Relaxed structures: Cs3AuGe4

A uniaxial stress strained Cs3AuGe4 along [010]. Positive strain is tensile. The atoms and the rest of the lattice relaxed, so that the only stress is the imposed one.

Cs3AuGe4 (Pmmn), relaxed in PBEsol (GPAW):
{"group": "Pmmn", "origin": 2, "cell": {"a": 7.1, "b": 12.995, "c": 6.123}, "sites": [["Au", "2b", 0.25, 0.75, 0.6965], ["Cs", "2a", 0.25, 0.25, 0.4368], ["Cs", "4e", 0.25, 0.015, 0.8428], ["Ge", "4e", 0.25, 0.6442, 0.3335], ["Ge", "4f", 0.0571, 0.75, 0.0618]]}

Cs3AuGe4 (Pmmn), relaxed in LAK (VASP):
{"group": "Pmmn", "origin": 2, "cell": {"a": 7.369, "b": 13.25, "c": 6.277}, "sites": [["Au", "2b", 0.25, 0.75, 0.6926], ["Cs", "2a", 0.25, 0.25, 0.4314], ["Cs", "4e", 0.25, 0.0175, 0.8389], ["Ge", "4e", 0.25, 0.6454, 0.3292], ["Ge", "4f", 0.0641, 0.75, 0.0609]]}

Cs3AuGe4 (Pmmn), -0.5% uniaxial strain along [010], relaxed in r2SCAN (VASP):
{"group": "Pmmn", "origin": 2, "cell": {"a": 7.265, "b": 13.091, "c": 6.163}, "sites": [["Au", "2b", 0.25, 0.75, 0.6988], ["Cs", "2a", 0.25, 0.25, 0.4303], ["Cs", "4e", 0.25, 0.0164, 0.8439], ["Ge", "4e", 0.25, 0.6455, 0.3358], ["Ge", "4f", 0.0635, 0.75, 0.0656]]}

Cs3AuGe4 (Pmmn), -0.5% uniaxial strain along [010], relaxed in PBEsol (GPAW):
{"group": "Pmmn", "origin": 2, "cell": {"a": 7.112, "b": 12.93, "c": 6.124}, "sites": [["Au", "2b", 0.25, 0.75, 0.6972], ["Cs", "2a", 0.25, 0.25, 0.4353], ["Cs", "4e", 0.25, 0.0155, 0.8438], ["Ge", "4e", 0.25, 0.6436, 0.3344], ["Ge", "4f", 0.0577, 0.75, 0.0628]]}

Cs3AuGe4 (Pmmn), -1% uniaxial strain along [010], relaxed in r2SCAN (VASP):
{"group": "Pmmn", "origin": 2, "cell": {"a": 7.277, "b": 13.025, "c": 6.166}, "sites": [["Au", "2b", 0.25, 0.75, 0.6995], ["Cs", "2a", 0.25, 0.25, 0.4288], ["Cs", "4e", 0.25, 0.017, 0.8448], ["Ge", "4e", 0.25, 0.6449, 0.3366], ["Ge", "4f", 0.064, 0.75, 0.0665]]}

Cs3AuGe4 (Pmmn), -1% uniaxial strain along [010], relaxed in PBEsol (GPAW):
{"group": "Pmmn", "origin": 2, "cell": {"a": 7.124, "b": 12.865, "c": 6.126}, "sites": [["Au", "2b", 0.25, 0.75, 0.698], ["Cs", "2a", 0.25, 0.25, 0.4338], ["Cs", "4e", 0.25, 0.0161, 0.8449], ["Ge", "4e", 0.25, 0.6431, 0.3353], ["Ge", "4f", 0.0582, 0.75, 0.0638]]}

Cs3AuGe4 (Pmmn), -1.5% uniaxial strain along [010], relaxed in r2SCAN (VASP):
{"group": "Pmmn", "origin": 2, "cell": {"a": 7.29, "b": 12.959, "c": 6.168}, "sites": [["Au", "2b", 0.25, 0.75, 0.6998], ["Cs", "2a", 0.25, 0.25, 0.4274], ["Cs", "4e", 0.25, 0.0175, 0.8456], ["Ge", "4e", 0.25, 0.6443, 0.337], ["Ge", "4f", 0.0645, 0.75, 0.0672]]}

Cs3AuGe4 (Pmmn), -1.5% uniaxial strain along [010], relaxed in PBEsol (GPAW):
{"group": "Pmmn", "origin": 2, "cell": {"a": 7.137, "b": 12.8, "c": 6.128}, "sites": [["Au", "2b", 0.25, 0.75, 0.6987], ["Cs", "2a", 0.25, 0.25, 0.4323], ["Cs", "4e", 0.25, 0.0166, 0.8459], ["Ge", "4e", 0.25, 0.6425, 0.3362], ["Ge", "4f", 0.0588, 0.75, 0.0648]]}

Cs3AuGe4 (Pmmn), -1.5% uniaxial strain along [010], relaxed in LAK (VASP):
{"group": "Pmmn", "origin": 2, "cell": {"a": 7.408, "b": 13.052, "c": 6.286}, "sites": [["Au", "2b", 0.25, 0.75, 0.6935], ["Cs", "2a", 0.25, 0.25, 0.4267], ["Cs", "4e", 0.25, 0.0192, 0.8408], ["Ge", "4e", 0.25, 0.6437, 0.3307], ["Ge", "4f", 0.0656, 0.75, 0.0627]]}

Cs3AuGe4 (Pmmn), -1.5% uniaxial strain along [010], other dimensions held, relaxed in r2SCAN (VASP):
{"group": "Pmmn", "origin": 2, "cell": {"a": 7.251, "b": 12.959, "c": 6.157}, "sites": [["Au", "2b", 0.25, 0.75, 0.6994], ["Cs", "2a", 0.25, 0.25, 0.4282], ["Cs", "4e", 0.25, 0.0175, 0.8451], ["Ge", "4e", 0.25, 0.6443, 0.3367], ["Ge", "4f", 0.0635, 0.75, 0.0668]]}

Cs3AuGe4 (Pmmn), -1.5% uniaxial strain along [010], other dimensions held, relaxed in PBEsol (GPAW):
{"group": "Pmmn", "origin": 2, "cell": {"a": 7.1, "b": 12.8, "c": 6.123}, "sites": [["Au", "2b", 0.25, 0.75, 0.6984], ["Cs", "2a", 0.25, 0.25, 0.4332], ["Cs", "4e", 0.25, 0.0165, 0.8454], ["Ge", "4e", 0.25, 0.6425, 0.3358], ["Ge", "4f", 0.0578, 0.75, 0.0645]]}
